Relaxed structures: LiAlO2

In LiAlO2, every Li atom was replaced by Na or Cu. Each began in the structure of LiAlO2, and the atoms and the lattice relaxed within its symmetry.

LiAlO2 (R-3m), relaxed in AM05 (Quantum ESPRESSO):
{"group": "R-3m", "cell": {"a": 2.811, "c": 14.271}, "sites": [["Al", "3b", 0, 0, 0.5], ["Li", "3a", 0, 0, 0], ["O", "6c", 0, 0, 0.2387]]}

LiAlO2 (R-3m), relaxed in MS2 (VASP):
{"group": "R-3m", "cell": {"a": 2.791, "c": 14.077}, "sites": [["Al", "3b", 0, 0, 0.5], ["Li", "3a", 0, 0, 0], ["O", "6c", 0, 0, 0.239]]}

NaAlO2 (R-3m), relaxed in PBEsol (VASP):
{"group": "R-3m", "cell": {"a": 2.875, "c": 15.916}, "sites": [["Al", "3b", 0, 0, 0.5], ["Na", "3a", 0, 0, 0], ["O", "6c", 0, 0, 0.2298]]}

NaAlO2 (R-3m), relaxed in AM05 (Quantum ESPRESSO):
{"group": "R-3m", "cell": {"a": 2.885, "c": 16.039}, "sites": [["Al", "3b", 0, 0, 0.5], ["Na", "3a", 0, 0, 0], ["O", "6c", 0, 0, 0.2296]]}

NaAlO2 (R-3m), relaxed in MS2 (VASP):
{"group": "R-3m", "cell": {"a": 2.864, "c": 15.804}, "sites": [["Al", "3b", 0, 0, 0.5], ["Na", "3a", 0, 0, 0], ["O", "6c", 0, 0, 0.23]]}

CuAlO2 (R-3m), unstable to distortion according to a learned potential, relaxed in PBEsol (VASP):
{"group": "R-3m", "cell": {"a": 2.807, "c": 16.213}, "sites": [["Al", "3b", 0, 0, 0.5], ["Cu", "3a", 0, 0, 0], ["O", "6c", 0, 0, 0.2283]]}

CuAlO2 (R-3m), unstable to distortion according to a learned potential, relaxed in AM05 (Quantum ESPRESSO):
{"group": "R-3m", "cell": {"a": 2.809, "c": 16.281}, "sites": [["Al", "3b", 0, 0, 0.5], ["Cu", "3a", 0, 0, 0], ["O", "6c", 0, 0, 0.2283]]}
